Computed properties of ZnCd3SSe2Te (P1)

This crystal was built from Zn4SSe2Te (I-4; itself made from ZnSe by substitution) by replacing 75% of the Zn by Cd in an ordered pattern.

How was it computed?
Structure relaxed by PBEsol in our DFT code. Also run on that structure: the hybrid HSE06 (VASP). Relaxed separately: the machine-learned potential PET-OMat-S.

Computing times, on virtual CPUs of a shared AMD EPYC server
Method | k-points | One run
PBEsol (our DFT code) | 6×6×6 | 2.9 min on 1 CPU
r2SCAN (our DFT code) | 6×6×6 | 1.8 min on 2 CPUs
HSE06 (VASP) | 3×3×3 | not given
TPSSh (VASP) | 3×3×3 | not given
PET-OMat-S | n/a | under 1 s on 1 CPU
One run is the wall time to compute the 8-atom cell from scratch, at fixed geometry with those k-points, plus any analysis of its bands, orbitals and charges, which differs between methods.

Spin-orbit coupling is left out of the properties listed below, though the crystal holds Te. The formation energy's elemental references include the S8 molecule.

Where are the atoms?
The crystal is triclinic (P1). Its primitive cell in fractional coordinates:
a, b, c = 7.342, 7.316, 7.322 Å; α, β, γ = 131.47°, 131.62°, 70.6°
S 0.9922 0.0179 0.9991
Cd 0.6513 0.6324 0.5178
Cd 0.3727 0.8879 0.0211
Cd 0.1155 0.1392 0.4886
Zn 0.8636 0.3455 0.9772
Se 0.7566 0.2564 0.5265
Se 0.5185 0.4913 0.9992
Te 0.2295 0.7293 0.4706

What does the calculation predict?
Property | Method and value
Band gap (eV) | PBEsol gives 0.64, HSE06 gives 1.71
Formation energy (eV/atom) | PBEsol gives −0.546, PET-OMat-S gives −0.591
Volume per atom (Å³) | PBEsol gives 27.03, PET-OMat-S gives 28.71
Bulk modulus (GPa) | PBEsol gives 54, PET-OMat-S gives 46
Harmonic-mean electron mass (m_e) | PBEsol gives 0.069

In PBEsol the gap is direct; the valence edge is mainly Se p and Te p.

What is known of its stability?
At 0 K, PBEsol finds no imaginary vibration at the zone centre. Its PBEsol energy of mixing from Zn4SSe2Te and Cd4SSe2Te in the I-4 structure is +4 meV/atom.